Monoclinic Ta5TiC6 from first principles

The starting structure is that of TaC (Fm-3m), with 1/6 of the Ta replaced by Ti in one ordered arrangement.

PBEsol: plane-wave DFT (VASP), gave the structure
SevenNet-0: machine-learned potential, relaxed for itself

Computing times, on virtual CPUs of a shared server
Method | k-points | One run
PBEsol (VASP) | 10×5×10 | 3.6 min on 12 CPUs
SevenNet-0 | n/a | under 1 s on 1 CPU
One run is the wall time to compute the 12-atom cell from scratch, at fixed geometry with those k-points, plus any analysis of its bands, orbitals and charges, which differs between methods.

The density of states is a broadened average over interpolated bands, and can be 20% or more from the value at the Fermi level itself. The formation energy's elemental references include diamond-cubic C.

data_Ta5TiC6
_symmetry_space_group_name_H-M 'C2/m'
_symmetry_Int_Tables_number 12
_cell_length_a 13.622
_cell_length_b 3.129
_cell_length_c 6.256
_cell_angle_alpha 90
_cell_angle_beta 103.27
_cell_angle_gamma 90
loop_
_atom_site_label
_atom_site_fract_x
_atom_site_fract_y
_atom_site_fract_z
C1 0.0001 0 0.2467
C2 0.3332 0 0.4165
C3 0.6656 0 0.0827
Ti1 0 0.5 0
Ta1 0.1649 0 0.33
Ta2 0 0.5 0.5
Ta3 0.1643 0 0.8346

At 0 K, SevenNet-0 finds no imaginary vibration in a supercell of 24 atoms.

Method | Formation energy (eV/atom) | Volume per atom (Å³) | Bulk modulus (GPa) | Density of states within 0.4 eV of E_F (states/eV per atom)
PBEsol | −0.739 | 10.81 | n/a | 0.31
SevenNet-0 | −0.710 | 11.09 | 299 | n/a

It has no band gap in PBEsol.